Monoclinic In2Ga2AlAs5 from first principles

This crystal was modelled from In2Ga2AlAs5 (Imm2; itself made from GaAs by substitution) by rearranging the Al and In atoms into a pattern of space group C2.

Method
The geometry is from PBEsol (VASP, 450 eV cutoff) under symmetry constraints. Single-point runs followed with the hybrid HSE06@PBE (GPAW). Values from the machine-learned potential MACE-MPA-0 follow a separate relaxation.

Computing times, on virtual CPUs of a shared server
Method | k-points | One run
PBEsol (VASP) | 4×3×3 | not given
r2SCAN+D3(BJ) (GPAW) | 4×3×3 | 12 min on 8 CPUs
HSE06@PBE (GPAW) | 2×2×2 | 5 min on 4 CPUs
MACE-MPA-0 | n/a | under 1 s on 1 CPU
One run is the wall time to compute the 20-atom cell from scratch, at fixed geometry with those k-points, plus any analysis of its bands, orbitals and charges, which differs between methods.

Structure
data_In2Ga2AlAs5
_symmetry_space_group_name_H-M 'C2'
_symmetry_Int_Tables_number 5
_cell_length_a 5.827
_cell_length_b 29.253
_cell_length_c 5.826
_cell_angle_alpha 90
_cell_angle_beta 90.05
_cell_angle_gamma 90
loop_
_atom_site_label
_atom_site_fract_x
_atom_site_fract_y
_atom_site_fract_z
Al1 0 0.9044 0.5
In1 0 0.4024 0
Ga1 0 0.0015 0
Ga2 0 0.5014 0.5
Ga3 0 0.6977 0.5
Ga4 0 0.1965 0
As1 0.2387 0.1501 0.7369
As2 0.2512 0.2439 0.2442
As3 0.2615 0.3532 0.7341
As4 0.2584 0.4544 0.2577
As5 0.2412 0.0485 0.2585
In2 0 0.6 0
Al2 0 0.0986 0.5
In3 0 0.7997 0
In4 0 0.2975 0.5

Properties
Property | Method and value
Band gap (eV) | PBEsol gives 0.25, HSE06@PBE gives 0.99
Formation energy (eV/atom) | PBEsol gives −0.274, MACE-MPA-0 gives −0.317
Volume per atom (Å³) | PBEsol gives 24.82, MACE-MPA-0 gives 26.00
Bulk modulus (GPa) | MACE-MPA-0 gives 59

The PBEsol gap is so narrow that the bands may be crossed or inverted. The tight-binding model GFN1-xTB has no result, as it failed a test of convergence.

Stability
At 0 K, MACE-MPA-0 finds no imaginary vibration in a supercell of 80 atoms.